Fe3CoPdNi (P4mm)

The starting structure is that of CoFe (Pm-3m), with 1/3 of the Co replaced by Ni and 1/3 of the Co replaced by Pd in one ordered arrangement.

How was it computed?
The geometry is from PBE (VASP, 500 eV cutoff) under symmetry constraints. Values from the machine-learned potential PET-OMat-S follow a separate relaxation.

Computing times, on virtual CPUs of a shared server
Method | k-points | One run
PBE (VASP) | 13×13×5 | 96 s on 4 CPUs
PET-OMat-S | n/a | under 1 s on 1 CPU
One run is the wall time to compute the 6-atom cell from scratch, at fixed geometry with those k-points, plus any analysis of its bands, orbitals and charges, which differs between methods.

A machine-learned potential finds that this structure, once disturbed, distorts and gains at least 27 meV per atom. The density of states is a broadened average over interpolated bands, and can be 20% or more from the value at the Fermi level itself. Bulk Fe3CoPdNi was computed with parallel spins. At its relaxed geometry under PBE, the lower of two antiparallel starts ends within 15 meV per magnetic atom, so the true order is left open.

Where are the atoms?
The crystal is tetragonal (P4mm). Its primitive cell in POSCAR format:
Fe3CoPdNi
1.0
3.0014 0 0
0 3.0014 0
0 0 8.2529
Fe Co Ni Pd
3 1 1 1
Direct
0 0 0.0012
0 0 0.3064
0 0 0.6914
0.5 0.5 0.8426
0.5 0.5 0.1602
0.5 0.5 0.4981

What is known of its stability?
At 0 K, PET-OMat-S finds it unstable against strain. In PBE it is unstable against its elements.

What does the calculation predict?
Formation energy (eV/atom): PBE gives 0.031, PET-OMat-S gives 0.021
Spin moment per atom (μB): PBE gives 1.88
Volume per atom (Å³): PBE gives 12.39, PET-OMat-S gives 12.35
Density of states at E_F (states/eV per atom): PBE gives 1.12

It has no band gap in PBE, and the states at the Fermi level are mainly Fe d.